Relaxed structures: Ga5Al2As6Sb

One point defect at a time was put into Ga5Al2As6Sb: Ga vacancy (site 4 of 5); Ga vacancy (site 5 of 5); Sb interstitial. The perfect cell has 42 atoms. Its lattice was held, and the atoms relaxed.

Ga5Al2As6Sb (R3m), relaxed in r2SCAN:
{"group": "R3m", "cell": {"a": 4.06, "c": 69.681}, "sites": [["Al", "3a", 0, 0, 0.7133], ["Al", "3a", 0, 0, 0.8599], ["As", "3a", 0, 0, 0.0353], ["As", "3a", 0, 0, 0.3219], ["As", "3a", 0, 0, 0.4621], ["As", "3a", 0, 0, 0.6085], ["As", "3a", 0, 0, 0.7486], ["As", "3a", 0, 0, 0.8951], ["Ga", "3a", 0, 0, 0], ["Ga", "3a", 0, 0, 0.1402], ["Ga", "3a", 0, 0, 0.2866], ["Ga", "3a", 0, 0, 0.4268], ["Ga", "3a", 0, 0, 0.5733], ["Sb", "3a", 0, 0, 0.1781]]}

A neutral Ga vacancy (site 4 of 5) in Ga5Al2As6Sb (R3m), 42-atom cell, spin-polarized, relaxed in PBEsol (doubtful):
41
Lattice="6.0809 -3.5108 0 6.0809 3.5108 0 -2.027 1.1703 23.1996" pbc="T T T"
Ga 0.001 0.001 0.07
Ga 4.053 -0.002 0.07
Ga 8.106 0.001 0.071
As 2.037 1.176 0.874
As 6.07 1.177 0.874
As 10.135 1.158 0.874
Ga 10.134 1.099 3.362
Ga 2.088 1.206 3.362
Ga 6.019 1.206 3.364
As 2.027 -1.17 4.078
As 6.08 -1.171 4.078
As 4.053 2.341 4.373
Ga 2.028 -1.17 6.548
Ga 6.081 -1.171 6.548
As 8.289 -0.105 7.119
As 4.055 0.21 7.12
As 5.9 3.405 7.12
Al 0.002 -0.001 9.54
Al 4.056 -0.001 9.54
Al 8.111 -0.002 9.541
Sb 2.039 1.174 10.746
Sb 6.073 1.175 10.745
Sb 10.138 1.158 10.746
Ga 4.054 -2.335 13.402
Ga 2.022 1.168 13.402
Ga 6.085 1.168 13.402
As 6.081 -1.17 14.22
As 4.053 2.341 14.211
As 8.107 2.34 14.22
Ga 6.081 -1.17 16.691
Ga 4.053 2.341 16.684
Ga 8.108 2.34 16.691
As 4.054 0.001 17.499
As 8.109 0 17.505
As 6.08 3.51 17.499
Al -0.002 0 19.982
Al 4.053 0.001 19.982
Al 8.107 0 19.99
As 4.056 -2.338 20.783
As 2.026 1.167 20.783
As 6.077 1.173 20.784

A neutral Ga vacancy (site 5 of 5) in Ga5Al2As6Sb (R3m), 42-atom cell, spin-polarized, relaxed in r2SCAN:
41
Lattice="6.0905 -3.5163 0 6.0905 3.5163 0 -2.0302 1.1721 23.2271" pbc="T T T"
Ga 4.106 0.025 0.092
Ga 8.076 0.026 0.093
Ga 6.091 3.464 0.092
As 4.061 -2.345 0.821
As 2.031 1.172 0.821
As 6.091 1.172 1.024
Ga 4.061 -2.345 3.288
Ga 2.032 1.172 3.288
As 6.091 -1.027 3.935
As 4.188 2.271 3.936
As 7.995 2.271 3.935
Ga 6.091 -1.159 6.372
Ga 4.072 2.338 6.375
Ga 8.11 2.338 6.372
As 0 0 7.234
As 4.06 -0.001 7.234
As 8.121 0 7.234
Al 0 0.005 9.677
Al 4.057 -0.003 9.677
Al 8.125 -0.003 9.677
Sb 4.061 -2.345 10.807
Sb 2.031 1.172 10.807
Sb 6.091 1.172 10.797
Ga 4.059 -2.344 13.466
Ga 2.03 1.173 13.466
Ga 6.089 1.173 13.459
As 6.089 -1.17 14.269
As 4.06 2.344 14.273
As 8.119 2.344 14.269
Ga 2.029 -1.172 16.743
Ga 6.09 -1.171 16.743
Ga 4.06 2.345 16.75
As 0.002 0.002 17.552
As 4.06 -0.003 17.552
As 8.117 0.002 17.552
Al 0.001 0.002 20.039
Al 4.06 -0.002 20.039
Al 8.119 0.001 20.039
As 2.038 1.177 20.818
As 6.081 1.177 20.817
As 10.15 1.163 20.818

A neutral Ga vacancy (site 5 of 5) in Ga5Al2As6Sb (R3m), 42-atom cell, spin-polarized, relaxed in PBEsol (doubtful: it relaxed to a cell whose proportions differ from the given one's by over 8%):
41
Lattice="6.0809 -3.5108 0 6.0809 3.5108 0 -2.027 1.1703 23.1996" pbc="T T T"
Ga 4.121 0.038 0.118
Ga 8.042 0.038 0.119
Ga 6.082 3.433 0.118
As 4.055 -2.341 0.828
As 2.028 1.17 0.828
As 6.082 1.17 1.153
Ga 2.028 1.17 3.293
Ga 10.136 1.169 3.293
As 6.081 -0.966 3.891
As 4.234 2.237 3.892
As 7.931 2.238 3.891
Ga 6.082 -1.155 6.333
Ga 4.069 2.332 6.336
Ga 8.095 2.332 6.333
As 0.001 0.003 7.197
As 4.052 -0.003 7.197
As 8.111 -0.002 7.196
Al 0 0.008 9.644
Al 4.047 -0.004 9.644
Al 8.115 -0.004 9.643
Sb 2.028 1.171 10.792
Sb 6.081 1.17 10.774
Sb 10.135 1.169 10.792
Ga 2.027 1.171 13.448
Ga 6.079 1.171 13.435
Ga 10.134 1.17 13.448
As 6.08 -1.168 14.251
As 4.054 2.34 14.258
As 8.105 2.34 14.251
Ga 6.08 -1.169 16.727
Ga 4.054 2.341 16.737
Ga 8.106 2.34 16.727
As 0.003 0.003 17.538
As 4.053 -0.004 17.538
As 8.103 0.003 17.538
Al 0.003 0.003 20.029
Al 4.053 -0.004 20.029
Al 8.103 0.003 20.029
As 2.038 1.177 20.819
As 6.068 1.178 20.818
As 10.134 1.157 20.819

A neutral Sb interstitial in Ga5Al2As6Sb (R3m), 42-atom cell, spin-polarized, relaxed in r2SCAN:
43
Lattice="6.0905 -3.5163 0 6.0905 3.5163 0 -2.0302 1.1721 23.2271" pbc="T T T"
Ga 8.132 -0.007 0.018
As 6.093 1.17 0.714
As 4.07 -2.345 0.765
As 2.036 1.164 0.765
Ga 6.094 1.17 3.113
Ga 4.07 -2.342 3.188
Ga 2.033 1.163 3.188
As 6.101 -1.143 3.911
As 4.085 2.33 3.892
As 8.101 2.321 3.911
Ga 6.106 -1.12 6.327
Ga 4.112 2.314 6.3
Ga 8.083 2.304 6.327
As 8.227 -0.062 7.124
As 3.983 -0.044 7.07
As -0.001 0.089 7.07
Sb 6.266 1.071 9.441
Al 3.925 -0.038 9.517
Al -0.035 0.136 9.517
Al 8.454 -0.192 9.61
Sb 4.102 -2.261 10.89
Sb 1.979 1.094 10.89
Sb 5.112 1.737 11.791
Ga 2.092 1.146 13.626
Ga 10.204 1.131 13.626
Ga 6.236 1.088 13.927
As 6.15 -1.271 14.46
As 2.146 -1.174 14.46
As 4.073 2.337 14.551
Ga 2.077 -1.16 16.889
Ga 6.103 -1.218 16.889
Ga 4.019 2.368 16.958
As 4.093 0.003 17.652
As 8.089 0.019 17.67
As 6.104 3.486 17.652
Al 4.076 -0.003 20.073
Al 8.115 0.003 20.085
Al 6.101 3.504 20.073
As 4.068 -2.347 20.795
As 2.037 1.167 20.795
As 6.096 1.169 20.827
Ga -2.023 1.176 23.221
Ga 2.03 1.164 23.221

A neutral Sb interstitial in Ga5Al2As6Sb (R3m), 42-atom cell, spin-polarized, relaxed in PBEsol (doubtful: it relaxed to a cell whose proportions differ from the given one's by over 8%):
43
Lattice="6.0809 -3.5108 0 6.0809 3.5108 0 -2.027 1.1703 23.1996" pbc="T T T"
Ga 8.121 -0.008 0.021
As 6.083 1.169 0.71
As 4.063 -2.34 0.772
As 2.031 1.162 0.772
Ga 6.082 1.17 3.109
Ga 4.058 -2.333 3.197
Ga 2.023 1.163 3.197
As 6.085 -1.136 3.921
As 4.076 2.328 3.891
As 8.08 2.32 3.921
Ga 6.091 -1.106 6.341
Ga 4.111 2.307 6.298
Ga 8.057 2.299 6.341
As 8.217 -0.063 7.131
As 3.967 -0.037 7.083
As -0.012 0.094 7.083
Sb 6.281 1.055 9.333
Al 3.894 0.012 9.534
Al -0.09 0.132 9.534
Al 8.48 -0.215 9.625
Sb 4.069 -2.205 10.921
Sb 1.917 1.09 10.921
Sb 5.07 1.754 11.699
Ga 2.118 1.135 13.625
Ga 10.211 1.109 13.625
Ga 6.244 1.076 13.831
As 6.161 -1.27 14.429
As 2.153 -1.19 14.429
As 4.109 2.309 14.514
Ga 2.073 -1.165 16.858
Ga 6.1 -1.213 16.858
Ga 4.025 2.357 16.928
As 4.09 -0.003 17.619
As 8.085 0.013 17.636
As 6.101 3.481 17.619
Al 4.074 -0.004 20.043
Al 6.095 3.496 20.043
Al 8.108 0 20.056
As 4.065 -2.345 20.77
As 2.036 1.162 20.77
As 6.091 1.164 20.801
Ga 4.06 -2.334 23.197
Ga 2.024 1.162 23.197
